Tetragonal Sn4Pb from first principles

Sn4Pb was modelled from Al4Si (I4/m) by replacing Si by Pb, then replacing Al by Sn.

Method
We optimised the atoms and lattice with plane-wave r2SCAN in our DFT code, keeping the symmetry. For comparison we relaxed it with the hybrid HSE06 (our DFT code), PBEsol (our DFT code) and the machine-learned potential PET-OMat-S.

Computing times, on virtual CPUs of a shared AMD EPYC server
Method | k-points | One run
r2SCAN (our DFT code) | 9×9×9 | 76 s on 1 CPU
r2SCAN (VASP) | 9×9×9 | not given
PBEsol (our DFT code) | 9×9×9 | 34 s on 1 CPU
r2SCAN+rVV10 (VASP) | 9×9×9 | not given
HSE06 (our DFT code) | 7×7×7 | 89 s on 6 CPUs
PET-OMat-S | n/a | under 1 s on 1 CPU
One run is the wall time to compute the 5-atom cell from scratch, at fixed geometry with those k-points, plus any analysis of its bands, orbitals and charges, which differs between methods.

HSE06 tends to make a metal's bands too wide and its moments too large, so a GGA is often nearer to measurement. The density of states is a broadened average over interpolated bands, and can be 20% or more from the value at the Fermi level itself.

Structure
The crystal is tetragonal (I4/m). Its primitive cell in extended XYZ format, in Å:
5
Lattice="-3.8493 3.8493 2.3805 3.8493 -3.8493 2.3805 3.8493 3.8493 -2.3805" pbc="T T T"
Sn 3.088 1.479 0
Sn 0.762 2.37 2.381
Sn 1.479 4.611 0
Sn 2.37 -0.762 2.381
Pb 0 0 0

Properties
Property | r2SCAN | HSE06 | PBEsol | PET-OMat-S
Formation energy (eV/atom) | 0.191 | 0.136 | −0.004 | 0.039
Volume per atom (Å³) | 28.22 | 28.02 | 27.27 | 28.94
Bulk modulus (GPa) | n/a | n/a | n/a | 41
Density of states at E_F (states/eV per atom) | 0.46 | 0.41 | 0.48 | n/a
Highest phonon at Γ (cm⁻¹) | 70 | 90 | 82 | 84

It has no band gap in r2SCAN, and the states at the Fermi level are mainly Sn p. It has none in HSE06 either. With 12×12×12 k-points in place of 9×9×9, r2SCAN gives a density of states at E_F of 0.50 states/eV per atom. Local-orbital optB88-vdW in the program CP2K disagrees on the volume per atom, giving 30.98 Å³.

Stability
At 0 K, r2SCAN finds no imaginary vibration at the zone centre, though PBEsol finds almost no stiffness against one strain. In r2SCAN it is unstable against its elements.